Computed properties of Sc6CoRu3Ni2 (I4mm)

This crystal was modelled from Sc3Ru2Ni (P4/mmm) by replacing 25% of the Ru by Co in an ordered pattern.

Our DFT code relaxed the cell in r2SCAN, with our DFT code's soft PAW datasets, plane waves to 500 eV, Gaussian smearing of 0.1 eV. That geometry also served for LDA (VASP). A copy was also relaxed with PBEsol (our DFT code) and the machine-learned potential SevenNet-l3i5.

Computing times, on virtual CPUs of a shared AMD EPYC server
Method | k-points | One run
r2SCAN (our DFT code) | 7×7×7 | 2 min on 1 CPU
PBEsol (our DFT code) | 7×7×7 | 74 s on 1 CPU
LDA (VASP) | 7×7×7 | not given
r2SCAN (our DFT code, second run) | 7×7×7 | 70 s on 1 CPU
SevenNet-l3i5 | n/a | under 1 s on 1 CPU
One run is the wall time to compute the 12-atom cell from scratch, at fixed geometry with those k-points, plus any analysis of its bands, orbitals and charges, which differs between methods.

The properties listed below are for a state with no moment on Co or Ni. The density of states is a broadened average over interpolated bands, and can be 20% or more from the value at the Fermi level itself. A review of the runs doubts the volume per atom and density of states from r2SCAN (our DFT code) and r2SCAN (our DFT code, second run), as a missing or small moment may come from starting with too little spin, or none.

Property | r2SCAN | PBEsol | SevenNet-l3i5 | LDA
Formation energy (eV/atom) | −0.547 | −0.522 | −0.560 | n/a
Volume per atom (Å³) | 15.86 | 15.46 | 16.17 | n/a
Bulk modulus (GPa) | n/a | 138 | 122 | n/a
Density of states within 0.4 eV of E_F (states/eV per atom) | 0.42 | 0.46 | n/a | 0.49
Shear modulus (GPa) | n/a | 65 | 34 | n/a
Debye temperature from elasticity (K) | n/a | 414 | 307 | n/a

It has no band gap in r2SCAN.

At 0 K, r2SCAN finds no imaginary vibration at the zone centre. Its r2SCAN energy of mixing from Sc3Ru2Ni and Sc3Co2Ni in the P4/mmm structure is +8 meV/atom.

data_Sc6CoRu3Ni2
_symmetry_space_group_name_H-M 'I4mm'
_symmetry_Int_Tables_number 107
_cell_length_a 4.502
_cell_length_b 4.502
_cell_length_c 18.776
_cell_angle_alpha 90
_cell_angle_beta 90
_cell_angle_gamma 90
loop_
_atom_site_label
_atom_site_fract_x
_atom_site_fract_y
_atom_site_fract_z
Sc1 0 0.5 0.0002
Sc2 0 0.5 0.1657
Sc3 0 0.5 0.3341
Ni1 0 0 0.2486
Ni2 0 0 0.7497
Co1 0 0 0.0865
Ru1 0 0 0.5865
Ru2 0 0 0.4141
Ru3 0 0 0.9147